Relaxed structures: Rb2SrCaAs2

One point defect at a time was put into Rb2SrCaAs2: Ca vacancy; Sr vacancy; Rb-on-Sr antisite. The perfect cell has 24 atoms. Its lattice was held, and the atoms relaxed.

Rb2SrCaAs2 (P-4m2), relaxed in r2SCAN+rVV10 (our DFT code):
{"group": "P-4m2", "cell": {"a": 5.263, "c": 7.93}, "sites": [["As", "2g", 0, 0.5, 0.8095], ["Ca", "1b", 0.5, 0.5, 0], ["Rb", "2g", 0, 0.5, 0.3763], ["Sr", "1a", 0, 0, 0]]}

A neutral Ca vacancy in Rb2SrCaAs2 (P-4m2), 24-atom cell, spin-polarized, relaxed in r2SCAN (our DFT code):
{"group": "I-4m2", "cell": {"a": 10.598, "c": 15.963}, "sites": [["As", "8i", 0, 0.2481, 0.5925], ["As", "8i", 0, 0.2757, 0.1042], ["Ca", "2b", 0, 0, 0.5], ["Ca", "4f", 0, 0.5, 0.5098], ["Rb", "8i", 0, 0.2284, 0.8094], ["Rb", "8i", 0, 0.2561, 0.3197], ["Sr", "8g", 0.2432, 0.2432, 0]]}

A neutral Ca vacancy in Rb2SrCaAs2 (P-4m2), 24-atom cell, spin-polarized, relaxed in PBEsol (GPAW):
{"group": "I-4m2", "cell": {"a": 10.507, "c": 15.793}, "sites": [["As", "8i", 0, 0.248, 0.5929], ["As", "8i", 0, 0.2753, 0.1051], ["Ca", "2b", 0, 0, 0.5], ["Ca", "4f", 0, 0.5, 0.5093], ["Rb", "8i", 0, 0.2274, 0.8091], ["Rb", "8i", 0, 0.2574, 0.3201], ["Sr", "8g", 0.2424, 0.2424, 0]]}

A neutral Ca vacancy in Rb2SrCaAs2 (P-4m2), 24-atom cell, spin-polarized, relaxed in r2SCAN+rVV10 (our DFT code):
{"group": "I-4m2", "cell": {"a": 10.525, "c": 15.86}, "sites": [["As", "8i", 0, 0.2482, 0.5934], ["As", "8i", 0, 0.2748, 0.1052], ["Ca", "2b", 0, 0, 0.5], ["Ca", "4f", 0, 0.5, 0.5095], ["Rb", "8i", 0, 0.2284, 0.8102], ["Rb", "8i", 0, 0.2545, 0.32], ["Sr", "8g", 0.2428, 0.2428, 0]]}

A neutral Sr vacancy in Rb2SrCaAs2 (P-4m2), 24-atom cell, spin-polarized, relaxed in r2SCAN (our DFT code):
{"group": "I-4m2", "cell": {"a": 10.598, "c": 15.963}, "sites": [["As", "8i", 0, 0.2476, 0.4046], ["As", "8i", 0, 0.2545, 0.9044], ["Ca", "8g", 0.2461, 0.2461, 0], ["Rb", "8i", 0, 0.2283, 0.1834], ["Rb", "8i", 0, 0.2496, 0.6842], ["Sr", "2b", 0, 0, 0.5], ["Sr", "4f", 0, 0.5, 0.0085]]}

A neutral Sr vacancy in Rb2SrCaAs2 (P-4m2), 24-atom cell, spin-polarized, relaxed in PBEsol (GPAW):
{"group": "I-4m2", "cell": {"a": 10.507, "c": 15.793}, "sites": [["As", "8i", 0, 0.2478, 0.9039], ["As", "8i", 0, 0.2541, 0.4038], ["Ca", "8g", 0.2454, 0.2454, 0.5], ["Rb", "8i", 0, 0.2278, 0.6832], ["Rb", "8i", 0, 0.2513, 0.1842], ["Sr", "2a", 0, 0, 0], ["Sr", "4f", 0, 0.5, 0.5074]]}

A neutral Sr vacancy in Rb2SrCaAs2 (P-4m2), 24-atom cell, spin-polarized, relaxed in r2SCAN+rVV10 (our DFT code):
{"group": "I-4m2", "cell": {"a": 10.525, "c": 15.86}, "sites": [["As", "8i", 0, 0.2479, 0.4037], ["As", "8i", 0, 0.2532, 0.9036], ["Ca", "8g", 0.2457, 0.2457, 0], ["Rb", "8i", 0, 0.2295, 0.1831], ["Rb", "8i", 0, 0.2485, 0.6842], ["Sr", "2b", 0, 0, 0.5], ["Sr", "4f", 0, 0.5, 0.0077]]}

A neutral Rb-on-Sr antisite in Rb2SrCaAs2 (P-4m2), 24-atom cell, spin-polarized, relaxed in r2SCAN (our DFT code):
{"group": "I-4m2", "cell": {"a": 10.598, "c": 15.963}, "sites": [["As", "8i", 0, 0.2469, 0.4042], ["As", "8i", 0, 0.265, 0.9015], ["Ca", "8g", 0.2494, 0.2494, 0.5], ["Rb", "2a", 0, 0, 0], ["Rb", "8i", 0, 0.2399, 0.1899], ["Rb", "8i", 0, 0.257, 0.685], ["Sr", "2b", 0, 0, 0.5], ["Sr", "4f", 0, 0.5, 0.009]]}

A neutral Rb-on-Sr antisite in Rb2SrCaAs2 (P-4m2), 24-atom cell, spin-polarized, relaxed in PBEsol (GPAW):
{"group": "I-4m2", "cell": {"a": 10.507, "c": 15.793}, "sites": [["As", "8i", 0, 0.247, 0.9034], ["As", "8i", 0, 0.2646, 0.4006], ["Ca", "8g", 0.2498, 0.2498, 0], ["Rb", "2b", 0, 0, 0.5], ["Rb", "8i", 0, 0.2403, 0.69], ["Rb", "8i", 0, 0.2572, 0.1847], ["Sr", "2a", 0, 0, 0], ["Sr", "4f", 0, 0.5, 0.5088]]}

A neutral Rb-on-Sr antisite in Rb2SrCaAs2 (P-4m2), 24-atom cell, spin-polarized, relaxed in r2SCAN+rVV10 (our DFT code):
{"group": "I-4m2", "cell": {"a": 10.525, "c": 15.86}, "sites": [["As", "8i", 0, 0.2469, 0.4031], ["As", "8i", 0, 0.2647, 0.9006], ["Ca", "8g", 0.2496, 0.2496, 0.5], ["Rb", "2a", 0, 0, 0], ["Rb", "8i", 0, 0.2401, 0.189], ["Rb", "8i", 0, 0.256, 0.6848], ["Sr", "2b", 0, 0, 0.5], ["Sr", "4f", 0, 0.5, 0.009]]}
